Relaxed structures: VAg3

A uniaxial stress strained VAg3 along [111]. Positive strain is tensile. The atoms and the rest of the lattice relaxed, so that the only stress is the imposed one.

VAg3 (Pm-3m), -1% uniaxial strain along [111], spin-polarized, relaxed in PBE (Quantum ESPRESSO):
{"group": "R-3m", "cell": {"a": 5.864, "c": 7.089}, "sites": [["Ag", "9e", 0, 0.5, 0], ["V", "3a", 0, 0, 0]]}

VAg3 (Pm-3m), -0.5% uniaxial strain along [111], spin-polarized, relaxed in PBE (Quantum ESPRESSO):
{"group": "R-3m", "cell": {"a": 5.856, "c": 7.125}, "sites": [["Ag", "9e", 0, 0.5, 0], ["V", "3a", 0, 0, 0]]}

VAg3 (Pm-3m), +0.5% uniaxial strain along [111], spin-polarized, relaxed in PBE (Quantum ESPRESSO):
{"group": "R-3m", "cell": {"a": 5.838, "c": 7.197}, "sites": [["Ag", "9e", 0, 0.5, 0], ["V", "3a", 0, 0, 0]]}

VAg3 (Pm-3m), +1% uniaxial strain along [111], spin-polarized, relaxed in PBE (Quantum ESPRESSO):
{"group": "R-3m", "cell": {"a": 5.83, "c": 7.233}, "sites": [["Ag", "9e", 0, 0.5, 0], ["V", "3a", 0, 0, 0]]}

VAg3 (Pm-3m), +1% uniaxial strain along [111], other dimensions held, spin-polarized, relaxed in PBE (Quantum ESPRESSO):
{"group": "R-3m", "cell": {"a": 5.847, "c": 7.233}, "sites": [["Ag", "9e", 0, 0.5, 0], ["V", "3a", 0, 0, 0]]}
